NbOBr2I (C2/m)

The starting structure is a calculated one from the Open Quantum Materials Database.

The geometry is from r2SCAN+D3(BJ) (our DFT code, 500 eV cutoff) under symmetry constraints. Values from the hybrid HSE06+D3(BJ) (our DFT code) and rVV10 (our DFT code) follow a separate relaxation.

Computing times, on virtual CPUs of a shared AMD EPYC server
Method | k-points | One run
r2SCAN+D3(BJ) (our DFT code) | 7×7×7 | 2.3 min on 1 CPU
rVV10 (our DFT code) | 7×7×7 | 82 s on 1 CPU
r2SCAN-L (VASP) | 7×7×7 | not given
r2SCAN+rVV10 (VASP) | 7×7×7 | not given
DD-RSH-CAM (VASP) | 4×4×4 | not given
HSE06+D3(BJ) (our DFT code) | 4×4×4 | 2 min on 2 CPUs
One run is the wall time to compute the 10-atom cell from scratch, at fixed geometry with those k-points, plus any analysis of its bands, orbitals and charges, which differs between methods. One run of DD-RSH-CAM (VASP) leaves out the run for its permittivity. Semilocal runs correct the energies, forces and stresses of HSE06+D3(BJ) (our DFT code) for a coarse k-mesh, and a single run's time leaves them out.

Spin-orbit coupling is left out of the properties listed below, though the crystal holds I. The formation energy's elemental references include the Br2 molecule and the I2 molecule. HSE06+D3(BJ) (our DFT code): In tests on layered crystals, this functional made a layer's own lattice about 1% too small, and put the layers about 3% too close. The HSE06+D3(BJ) k-mesh is coarse, which can put its gap about 0.05 eV off.

{"space_group": "C2/m (No. 12)", "abc_angstrom": [14.033, 3.833, 12.075], "angles": [90, 120.52, 90], "sites": [["O", "4i", 0.6245, 0, 0.1932], ["Br", "4i", 0.1089, 0, 0.3944], ["Br", "4i", 0.3344, 0, 0.3013], ["Nb", "4i", 0.1337, 0, 0.2083], ["I", "4i", 0.8922, 0, 0.0474]]}

At 0 K, r2SCAN+D3(BJ) finds it unstable, with imaginary vibration at the zone centre (down to 127i cm⁻¹).

Property | r2SCAN+D3(BJ) | HSE06+D3(BJ) | rVV10
Band gap (eV) | 1.04 | 1.62 | 0.77
Formation energy (eV/atom) | −1.610 | −1.515 | −1.600
Volume per atom (Å³) | 27.98 | 26.65 | 27.93
Harmonic-mean electron mass (m_e) | n/a | n/a | 2.637
Harmonic-mean hole mass (m_e) | 1.45 | 1.26 | 1.47

In r2SCAN+D3(BJ) the gap is indirect; the valence edge is mainly I p; the conduction edge is mainly Nb d. The hybrid DD-RSH-CAM in the program VASP disagrees on the band gap, giving 2.32 eV.